Relaxed structures: WMo3SeTe7

In a sheet of WMo3SeTe7, every W atom was replaced by V or Ta. Each began in the structure of WMo3SeTe7, and the atoms and the in-plane lattice relaxed within its symmetry.

A sheet of WMo3SeTe7, relaxed in PBE+D3(BJ) (VASP):
12
Lattice="6.2334 0 0 0 3.4373 0 0 0 23.619" pbc="T T F"
Te 5.612 0 6.487
Te 2.535 1.719 7.093
W 4.987 1.719 8.481
Mo 0.982 0 8.689
Te 3.427 0 9.999
Te 0.338 1.719 10.691
Te 3.511 1.719 13.041
Se 0.366 0 13.863
Mo 4.198 0 15.007
Mo 1.841 1.719 15.169
Te 5.685 1.719 16.646
Te 2.536 0 17.133

A sheet of VMo3SeTe7, relaxed in PBE+D3(BJ) (VASP):
12
Lattice="6.2477 0 0 0 3.3848 0 0 0 23.6395" pbc="T T F"
Te 5.556 0 6.578
Te 2.517 1.692 7.148
V 4.95 1.692 8.549
Mo 0.932 0 8.729
Te 3.393 0 9.973
Te 0.265 1.692 10.716
Te 3.557 1.692 13.002
Se 0.414 0 13.833
Mo 4.262 0 14.984
Mo 1.894 1.692 15.144
Te 5.755 1.692 16.625
Te 2.605 0 17.119

A sheet of TaMo3SeTe7, relaxed in PBE+D3(BJ) (VASP):
12
Lattice="6.3202 0 0 0 3.3976 0 0 0 23.7516" pbc="T T F"
Te 5.622 0 6.469
Te 2.424 1.699 7.094
Ta 4.918 1.699 8.544
Mo 0.882 0 8.721
Te 3.291 0 10.099
Te 0.238 1.699 10.764
Te 3.67 1.699 13.13
Se 0.493 0 13.954
Mo 4.385 0 15.101
Mo 1.988 1.699 15.254
Te 5.898 1.699 16.726
Te 2.711 0 17.222
